Relaxed structures: Sr2InTaO6

In Sr2InTaO6, every In atom was replaced by Al, Ga or Tl. Each began in the structure of Sr2InTaO6, and the atoms and the lattice relaxed within its symmetry.

Sr2TlTaO6 (C2/m), unstable to distortion according to a learned potential, relaxed in r2SCAN (VASP):
{"group": "C2/m", "cell": {"a": 10.052, "b": 5.825, "c": 5.884, "beta": 125.05}, "sites": [["O", "4i", 0.2321, 0.5, 0.8229], ["O", "8j", 0.0514, 0.2617, 0.3192], ["Sr", "4i", 0.2485, 0, 0.7356], ["Ta", "2d", 0, 0.5, 0.5], ["Tl", "2a", 0, 0, 0]]}

Sr2GaTaO6 (C2/m), held on the lattice of Sr2InTaO6, relaxed in PBEsol (VASP):
{"group": "C2/m", "cell": {"a": 9.901, "b": 5.736, "c": 5.777, "beta": 125.35}, "sites": [["Ga", "2a", 0, 0, 0], ["O", "4i", 0.2481, 0.5, 0.7871], ["O", "8j", 0.0204, 0.2524, 0.2736], ["Sr", "4i", 0.25, 0, 0.7486], ["Ta", "2d", 0, 0.5, 0.5]]}

Sr2GaTaO6 (C2/m), held on the lattice of Sr2InTaO6, relaxed in r2SCAN (VASP):
{"group": "C2/m", "cell": {"a": 9.941, "b": 5.755, "c": 5.795, "beta": 125.38}, "sites": [["Ga", "2a", 0, 0, 0], ["O", "4i", 0.2483, 0.5, 0.7776], ["O", "8j", 0.0151, 0.2525, 0.2682], ["Sr", "4i", 0.25, 0.5, 0.2501], ["Ta", "2d", 0, 0.5, 0.5]]}
